Relaxed structures: FeSeO4

Films of FeSeO4 were cut with (100) or (110) faces. Each has the bulk's composition, and bare surfaces. Indices refer to the conventional cell of the ordered crystal (Pmn21). The in-plane lattice was held at the bulk's, and all atoms relaxed.

FeSeO4 (Pmn21), spin-polarized, not the ground state, relaxed in r2SCAN+rVV10:
{"group": "Pmn2_1", "cell": {"a": 6.024, "b": 4.913, "c": 4.772}, "sites": [["Fe", "2a", 0, 0.9339, 0.0047], ["O", "2a", 0, 0.314, 0.2185], ["O", "2a", 0, 0.6634, 0.6666], ["O", "4b", 0.2134, 0.1737, 0.7006], ["Se", "2a", 0, 0.3481, 0.5602]]}

The (100) surface of FeSeO4 (Pmn21), 11.9 Å film, spin-polarized, not the ground state, relaxed in r2SCAN+rVV10:
24
Lattice="4.9131 0 0 0 4.7723 0 0 0 24.521" pbc="T T F"
O 4.209 1.098 6.524
O 1.721 0.71 7.599
O 3.492 3.464 7.623
Se 3.305 0.316 7.659
Fe 0.356 2.278 7.837
O 4.019 0.927 9.075
O 0.913 3.35 9.437
O 1.535 1.054 10.747
Se 1.73 2.681 10.746
Fe 4.582 0.027 10.769
O 3.284 3.171 10.752
O 0.857 3.365 12.015
O 4.056 0.979 12.506
Se 3.183 0.295 13.775
O 1.629 0.785 13.769
Fe 0.331 2.413 13.752
O 3.378 3.44 13.774
O 4 0.964 15.084
O 0.895 3.313 15.446
Fe 4.557 4.664 16.684
O 1.421 1.078 16.898
Se 1.608 2.702 16.862
O 3.192 3.096 16.922
O 0.704 3.484 17.997
